Relaxed structures: CdSiAs2

In CdSiAs2, one Cd atom in 10 was replaced by Hf or Ir. All runs used one cell of 40 atoms, in which the atoms and the lattice relaxed.

Hf substituting for Cd in CdSiAs2 (I-42d), 1 in 10, spin-polarized, relaxed in r2SCAN:
{"group": "I-4", "cell": {"a": 13.235, "c": 10.969}, "sites": [["As", "8g", 0.0342, 0.1417, 0.1242], ["As", "8g", 0.0389, 0.6667, 0.3689], ["As", "8g", 0.0584, 0.6338, 0.8747], ["As", "8g", 0.0654, 0.1577, 0.6261], ["As", "8g", 0.2354, 0.7437, 0.1214], ["Cd", "2b", 0, 0, 0.5], ["Cd", "8g", 0.0984, 0.3031, 0.0039], ["Cd", "8g", 0.101, 0.7998, 0.7499], ["Hf", "2c", 0, 0.5, 0.25], ["Si", "2a", 0, 0, 0], ["Si", "2d", 0, 0.5, 0.75], ["Si", "8g", 0.1005, 0.2989, 0.5015], ["Si", "8g", 0.1014, 0.8021, 0.2464]]}

Hf substituting for Cd in CdSiAs2 (I-42d), 1 in 10, spin-polarized, relaxed in PBEsol:
{"group": "I-4", "cell": {"a": 13.147, "c": 10.986}, "sites": [["As", "8g", 0.0359, 0.1421, 0.1244], ["As", "8g", 0.0384, 0.6664, 0.3676], ["As", "8g", 0.0576, 0.6351, 0.8749], ["As", "8g", 0.0637, 0.1571, 0.6262], ["As", "8g", 0.2371, 0.7453, 0.12], ["Cd", "2b", 0, 0, 0.5], ["Cd", "8g", 0.0975, 0.3044, 0.0061], ["Cd", "8g", 0.1015, 0.7993, 0.7495], ["Hf", "2c", 0, 0.5, 0.25], ["Si", "2a", 0, 0, 0], ["Si", "2d", 0, 0.5, 0.75], ["Si", "8g", 0.1009, 0.2989, 0.5017], ["Si", "8g", 0.1019, 0.8029, 0.2454]]}

Hf substituting for Cd in CdSiAs2 (I-42d), 1 in 10, spin-polarized, relaxed in r2SCAN+D3(BJ):
{"group": "I-4", "cell": {"a": 13.171, "c": 10.896}, "sites": [["As", "8g", 0.0344, 0.1418, 0.1241], ["As", "8g", 0.0389, 0.667, 0.3688], ["As", "8g", 0.0584, 0.6338, 0.8749], ["As", "8g", 0.0651, 0.1576, 0.6264], ["As", "8g", 0.2355, 0.7438, 0.1212], ["Cd", "2b", 0, 0, 0.5], ["Cd", "8g", 0.0984, 0.3035, 0.0041], ["Cd", "8g", 0.1012, 0.7997, 0.7501], ["Hf", "2c", 0, 0.5, 0.25], ["Si", "2a", 0, 0, 0], ["Si", "2d", 0, 0.5, 0.75], ["Si", "8g", 0.1004, 0.2987, 0.5015], ["Si", "8g", 0.1014, 0.8022, 0.2462]]}

Ir substituting for Cd in CdSiAs2 (I-42d), 1 in 10, relaxed in r2SCAN:
{"group": "I-4", "cell": {"a": 13.198, "c": 10.855}, "sites": [["As", "8g", 0.0328, 0.1414, 0.1262], ["As", "8g", 0.0389, 0.6557, 0.3547], ["As", "8g", 0.0579, 0.634, 0.8756], ["As", "8g", 0.0659, 0.1598, 0.6209], ["As", "8g", 0.237, 0.7451, 0.1203], ["Cd", "2b", 0, 0, 0.5], ["Cd", "8g", 0.0969, 0.3052, 0.0087], ["Cd", "8g", 0.0996, 0.8004, 0.7498], ["Ir", "2c", 0, 0.5, 0.25], ["Si", "2a", 0, 0, 0], ["Si", "2d", 0, 0.5, 0.75], ["Si", "8g", 0.0992, 0.3027, 0.4948], ["Si", "8g", 0.1036, 0.8014, 0.2478]]}

Ir substituting for Cd in CdSiAs2 (I-42d), 1 in 10, relaxed in PBEsol:
{"group": "I-4", "cell": {"a": 13.11, "c": 10.878}, "sites": [["As", "8g", 0.034, 0.1422, 0.1261], ["As", "8g", 0.0397, 0.6548, 0.3548], ["As", "8g", 0.0576, 0.6352, 0.8755], ["As", "8g", 0.0644, 0.1592, 0.6213], ["As", "8g", 0.2383, 0.7456, 0.1198], ["Cd", "2b", 0, 0, 0.5], ["Cd", "8g", 0.0967, 0.3054, 0.0085], ["Cd", "8g", 0.0999, 0.8004, 0.7499], ["Ir", "2c", 0, 0.5, 0.25], ["Si", "2a", 0, 0, 0], ["Si", "2d", 0, 0.5, 0.75], ["Si", "8g", 0.0987, 0.3025, 0.4949], ["Si", "8g", 0.104, 0.8016, 0.2477]]}

Ir substituting for Cd in CdSiAs2 (I-42d), 1 in 10, relaxed in r2SCAN+D3(BJ):
{"group": "I-4", "cell": {"a": 13.138, "c": 10.779}, "sites": [["As", "8g", 0.0328, 0.1414, 0.1262], ["As", "8g", 0.0389, 0.6562, 0.3546], ["As", "8g", 0.0579, 0.634, 0.8757], ["As", "8g", 0.0656, 0.1599, 0.6209], ["As", "8g", 0.2371, 0.7453, 0.1202], ["Cd", "2b", 0, 0, 0.5], ["Cd", "8g", 0.097, 0.3055, 0.009], ["Cd", "8g", 0.0997, 0.8003, 0.75], ["Ir", "2c", 0, 0.5, 0.25], ["Si", "2a", 0, 0, 0], ["Si", "2d", 0, 0.5, 0.75], ["Si", "8g", 0.0992, 0.3026, 0.4945], ["Si", "8g", 0.1038, 0.8017, 0.248]]}
